Relaxed structures: ZnGeN2

In ZnGeN2, a fraction x of the Ge atoms was replaced by Sn. Every composition used one cell of 16 atoms with 4 of these sites, and the atoms and the lattice relaxed.

Zn2SnGeN4 (Pc), relaxed in HSE06:
{"group": "Pc", "cell": {"a": 5.326, "b": 5.654, "c": 8.461, "beta": 128.94}, "sites": [["Ge", "2a", 0.375, 0.3308, 0.8752], ["N", "2a", 0.0264, 0.1772, 0.6417], ["N", "2a", 0.2586, 0.3595, 0.3747], ["N", "2a", 0.4947, 0.1763, 0.1084], ["N", "2a", 0.7241, 0.3247, 0.8751], ["Sn", "2a", 0.1256, 0.1682, 0.1265], ["Zn", "2a", 0.623, 0.1751, 0.6239], ["Zn", "2a", 0.8727, 0.3416, 0.3744]]}

ZnSnN2 (Pna21), relaxed in HSE06:
{"group": "Pna2_1", "cell": {"a": 5.847, "b": 6.741, "c": 5.465}, "sites": [["N", "4a", 0.0811, 0.624, 0.3768], ["N", "4a", 0.0817, 0.1259, 0.3759], ["Sn", "4a", 0.0872, 0.6251, 0.9989], ["Zn", "4a", 0.0827, 0.125, 0.9984]]}
